Relaxed structures: GeBiSbS4

One point defect at a time was put into GeBiSbS4: Sb-on-Ge antisite; Bi-on-Ge antisite. The perfect cell has 28 atoms. Its lattice was held, and the atoms relaxed.

A neutral Sb-on-Ge antisite in GeBiSbS4 (R3m), 28-atom cell, relaxed in rev-vdW-DF2 (VASP):
{"group": "R3m", "cell": {"a": 7.825, "c": 37.722}, "sites": [["Bi", "3a", 0, 0, 0.999], ["Bi", "9b", 0.0008, 0.5004, 0.9979], ["Ge", "9b", 0.0051, 0.5025, 0.5678], ["S", "3a", 0, 0, 0.1336], ["S", "3a", 0, 0, 0.2892], ["S", "3a", 0, 0, 0.7134], ["S", "3a", 0, 0, 0.8699], ["S", "9b", 0.0048, 0.5024, 0.8682], ["S", "9b", 0.1671, 0.3343, 0.0467], ["S", "9b", 0.1671, 0.3343, 0.467], ["S", "9b", 0.168, 0.3359, 0.6222], ["Sb", "3a", 0, 0, 0.4299], ["Sb", "3a", 0, 0, 0.5666], ["Sb", "9b", 0.0006, 0.5003, 0.4297]]}

A neutral Bi-on-Ge antisite in GeBiSbS4 (R3m), 28-atom cell, relaxed in rev-vdW-DF2 (VASP):
{"group": "R3m", "cell": {"a": 7.825, "c": 37.722}, "sites": [["Bi", "3a", 0, 0, 0.5669], ["Bi", "3a", 0, 0, 0.9999], ["Bi", "9b", 0.001, 0.5005, 0.9981], ["Ge", "9b", 0.0015, 0.5008, 0.5672], ["S", "3a", 0, 0, 0.1332], ["S", "3a", 0, 0, 0.2894], ["S", "3a", 0, 0, 0.7136], ["S", "3a", 0, 0, 0.8694], ["S", "9b", 0.0002, 0.5001, 0.7135], ["S", "9b", 0.0175, 0.5088, 0.8673], ["S", "9b", 0.1668, 0.3336, 0.4673], ["S", "9b", 0.1672, 0.3344, 0.6226], ["Sb", "3a", 0, 0, 0.4305], ["Sb", "9b", 0.0008, 0.5004, 0.4297]]}
